Relaxed structures: ZrCu5

In ZrCu5, every Cu atom was replaced by Ni, Pd or Ag. Each began in the structure of ZrCu5, and the atoms and the lattice relaxed within its symmetry.

ZrCu5 (F-43m), relaxed in PBE (GPAW):
{"group": "F-43m", "cell": {"a": 6.914}, "sites": [["Cu", "4c", 0.25, 0.25, 0.25], ["Cu", "16e", 0.1243, 0.1243, 0.6243], ["Zr", "4a", 0, 0, 0]]}

ZrPd5 (F-43m), unstable to distortion according to a learned potential, relaxed in PBEsol (VASP):
{"group": "F-43m", "cell": {"a": 7.249}, "sites": [["Pd", "4c", 0.25, 0.25, 0.25], ["Pd", "16e", 0.1247, 0.1247, 0.6247], ["Zr", "4a", 0, 0, 0]]}

ZrAg5 (F-43m), relaxed in PBE (GPAW):
{"group": "F-43m", "cell": {"a": 7.681}, "sites": [["Ag", "4c", 0.25, 0.25, 0.25], ["Ag", "16e", 0.1248, 0.1248, 0.6248], ["Zr", "4a", 0, 0, 0]]}

ZrPd5 (F-43m), held on the lattice of ZrCu5, relaxed in PBEsol (VASP):
{"group": "F-43m", "cell": {"a": 6.796}, "sites": [["Pd", "4c", 0.25, 0.25, 0.25], ["Pd", "16e", 0.1246, 0.1246, 0.6246], ["Zr", "4a", 0, 0, 0]]}
